Relaxed structures: WO3

In WO3, one W atom in 6 was replaced by Mn or Ag. All runs used one cell of 24 atoms, in which the atoms and the lattice relaxed.

WO3 (P6/mmm), relaxed in r2SCAN+rVV10:
{"group": "P6/mmm", "cell": {"a": 7.37, "c": 3.792}, "sites": [["O", "3g", 0, 0.5, 0.5], ["O", "6l", 0.214, 0.4279, 0], ["W", "3f", 0, 0.5, 0]]}

Mn substituting for W in WO3 (P6/mmm), 1 in 6, spin-polarized, relaxed in r2SCAN:
{"group": "Cmmm", "cell": {"a": 7.38, "b": 12.609, "c": 7.565}, "sites": [["Mn", "2b", 0, 0.5, 0], ["O", "4i", 0, 0.2103, 0], ["O", "4j", 0, 0.2139, 0.5], ["O", "4l", 0, 0.5, 0.2514], ["O", "8m", 0.25, 0.25, 0.2505], ["O", "8p", 0.1715, 0.3927, 0], ["O", "8q", 0.1821, 0.3936, 0.5], ["W", "2c", 0, 0.5, 0.5], ["W", "4e", 0.25, 0.25, 0], ["W", "4f", 0.25, 0.25, 0.5]]}

Mn substituting for W in WO3 (P6/mmm), 1 in 6, spin-polarized, relaxed in PBEsol:
{"group": "Cmmm", "cell": {"a": 7.389, "b": 12.541, "c": 7.552}, "sites": [["Mn", "2b", 0, 0.5, 0], ["O", "4i", 0, 0.2115, 0], ["O", "4j", 0, 0.214, 0.5], ["O", "4l", 0, 0.5, 0.2509], ["O", "8m", 0.25, 0.25, 0.2481], ["O", "8p", 0.1666, 0.3953, 0], ["O", "8q", 0.1828, 0.3933, 0.5], ["W", "2c", 0, 0.5, 0.5], ["W", "4e", 0.25, 0.25, 0], ["W", "4f", 0.25, 0.25, 0.5]]}

Mn substituting for W in WO3 (P6/mmm), 1 in 6, spin-polarized, relaxed in r2SCAN+rVV10 (doubtful):
{"group": "Cmmm", "cell": {"a": 7.36, "b": 12.601, "c": 7.553}, "sites": [["Mn", "2b", 0, 0.5, 0], ["O", "4i", 0, 0.2095, 0], ["O", "4j", 0, 0.2136, 0.5], ["O", "4l", 0, 0.5, 0.2489], ["O", "8m", 0.25, 0.25, 0.2512], ["O", "8p", 0.1727, 0.3928, 0], ["O", "8q", 0.1819, 0.3942, 0.5], ["W", "2c", 0, 0.5, 0.5], ["W", "4e", 0.25, 0.25, 0], ["W", "4f", 0.25, 0.25, 0.5]]}

Ag substituting for W in WO3 (P6/mmm), 1 in 6, spin-polarized, relaxed in r2SCAN:
{"group": "Cmmm", "cell": {"a": 7.404, "b": 12.826, "c": 7.62}, "sites": [["Ag", "2b", 0, 0.5, 0], ["O", "4i", 0, 0.216, 0], ["O", "4j", 0, 0.2149, 0.5], ["O", "4l", 0, 0.5, 0.258], ["O", "8m", 0.25, 0.25, 0.2517], ["O", "8p", 0.1949, 0.3918, 0], ["O", "8q", 0.1798, 0.3921, 0.5], ["W", "2c", 0, 0.5, 0.5], ["W", "4e", 0.25, 0.25, 0], ["W", "4f", 0.25, 0.25, 0.5]]}

Ag substituting for W in WO3 (P6/mmm), 1 in 6, spin-polarized, relaxed in PBEsol:
{"group": "Cmmm", "cell": {"a": 7.412, "b": 12.836, "c": 7.624}, "sites": [["Ag", "2b", 0, 0.5, 0], ["O", "4i", 0, 0.2157, 0], ["O", "4j", 0, 0.215, 0.5], ["O", "4l", 0, 0.5, 0.2582], ["O", "8m", 0.25, 0.25, 0.2517], ["O", "8p", 0.1936, 0.3913, 0], ["O", "8q", 0.1791, 0.3918, 0.5], ["W", "2c", 0, 0.5, 0.5], ["W", "4e", 0.25, 0.25, 0], ["W", "4f", 0.25, 0.25, 0.5]]}

Ag substituting for W in WO3 (P6/mmm), 1 in 6, spin-polarized, relaxed in r2SCAN+rVV10:
{"group": "Cmmm", "cell": {"a": 7.391, "b": 12.794, "c": 7.608}, "sites": [["Ag", "2b", 0, 0.5, 0], ["O", "4i", 0, 0.2158, 0], ["O", "4j", 0, 0.2146, 0.5], ["O", "4l", 0, 0.5, 0.2576], ["O", "8m", 0.25, 0.25, 0.2516], ["O", "8p", 0.1953, 0.3922, 0], ["O", "8q", 0.1802, 0.3923, 0.5], ["W", "2c", 0, 0.5, 0.5], ["W", "4e", 0.25, 0.25, 0], ["W", "4f", 0.25, 0.25, 0.5]]}
